LiZn7Ag6 (Amm2)

LiZn7Ag6 was modelled from Mg4Ag3 (I4/mmm) by replacing Mg by Li, then replacing 87.5% of the Li by Zn in an ordered pattern.

r2SCAN: meta-GGA DFT (VASP), gave the structure
PBEsol: plane-wave DFT (VASP), relaxed for itself

Computing times, on virtual CPUs of a shared Intel Xeon server
Method | k-points | One run
r2SCAN (VASP) | 7×7×7 | 6.8 min on 16 CPUs
PBEsol (VASP) | 7×7×7 | 2.7 min on 8 CPUs
One run is the wall time to compute the 14-atom cell from scratch, at fixed geometry with those k-points, plus any analysis of its bands, orbitals and charges, which differs between methods.

Optical values are for the mean permittivity over polarisations, from direct transitions, broadened by 0.1 eV or more, and lack excitons, local fields and phonons. They have a k-mesh of their own (10×10×10), which can leave them a few per cent off. Free electrons have Gaussian fillings of 0.2 eV here, and an assumed damping of 0.1 eV. In tests on known metals, the reflectance of orange or red light was typically 5 points off, but up to 30 in coloured ones such as copper and gold. A good reflector's index mostly follows from the damping, and can be several times off. In tests on known crystals, the index and extinction at 193 nm were typically 0.1 off, and at times 0.6. The density of states is a broadened average over interpolated bands, and can be 20% or more from the value at the Fermi level itself.

The crystal is orthorhombic (Amm2). Its primitive cell in POSCAR format:
LiZn7Ag6
1.0
-3.1252 3.1252 0
-3.1244 -3.1244 0
1.5622 1.5622 10.9187
Li Zn Ag
1 7 6
Direct
0 0.2849 0.5697
0.5 0.7823 0.5646
0.5 0.2184 0.4367
0 0.7184 0.4369
0 0.4267 0.8534
0.5 0.9264 0.8528
0.5 0.0722 0.1444
0 0.572 0.144
0 0.9998 0.9996
0.5 0.4995 0.9991
0 0.1463 0.2925
0.5 0.6447 0.2895
0.5 0.3542 0.7085
0 0.8542 0.7083

Its r2SCAN energy of mixing from Li4Ag3 and Zn4Ag3 in the I4/mmm structure is −32 meV/atom.

Property | Method and value
Formation energy (eV/atom) | r2SCAN gives −0.072, PBEsol gives −0.096
Volume per atom (Å³) | r2SCAN gives 15.23, PBEsol gives 14.88
Reflectance at 589 nm (%) | r2SCAN gives 77.2, PBEsol gives 74.1
Refractive index at 589 nm | r2SCAN gives 0.91, PBEsol gives 1.02
Extinction coefficient at 193 nm | r2SCAN gives 1.51, PBEsol gives 1.45
Density of states within 0.4 eV of E_F (states/eV per atom) | r2SCAN gives 0.24, PBEsol gives 0.25

It has no band gap in r2SCAN, and the states at the Fermi level are mainly Zn p, Ag d and Ag p.